Li5Bi (R32)

The starting structure is that of Au5Sn (R32), with Au replaced by Li and Sn replaced by Bi.

Method
GPAW relaxed the cell in PBE, with GPAW's PBE PAW data sets, plane waves to 500 eV, Gaussian smearing of 0.1 eV. A copy was also relaxed with the machine-learned potential SevenNet-l3i5.

Computing times, on virtual CPUs of a shared server
Method | k-points | One run
PBE (GPAW) | 9×9×9 | 67 s on 2 CPUs
SevenNet-l3i5 | n/a | under 1 s on 1 CPU
One run is the wall time to compute the 6-atom cell from scratch, at fixed geometry with those k-points, plus any analysis of its bands, orbitals and charges, which differs between methods.

The density of states is a broadened average over interpolated bands, and can be 20% or more from the value at the Fermi level itself.

Structure
data_Li5Bi
_symmetry_space_group_name_H-M 'R32'
_symmetry_Int_Tables_number 155
_cell_length_a 5.246
_cell_length_b 5.246
_cell_length_c 14.952
_cell_angle_alpha 90
_cell_angle_beta 90
_cell_angle_gamma 120
loop_
_atom_site_label
_atom_site_fract_x
_atom_site_fract_y
_atom_site_fract_z
Li1 0 0 0.3453
Li2 0 0.6551 0.5
Bi1 0 0 0

Properties
Property | PBE | SevenNet-l3i5
Formation energy (eV/atom) | −0.284 | −0.315
Volume per atom (Å³) | 19.80 | 20.33
Bulk modulus (GPa) | n/a | 23
Density of states at E_F (states/eV per atom) | 0.40 | n/a
Highest phonon at Γ (cm⁻¹) | 334 | 342

It has no band gap in PBE.

Stability
At 0 K, PBE finds it unstable against strain.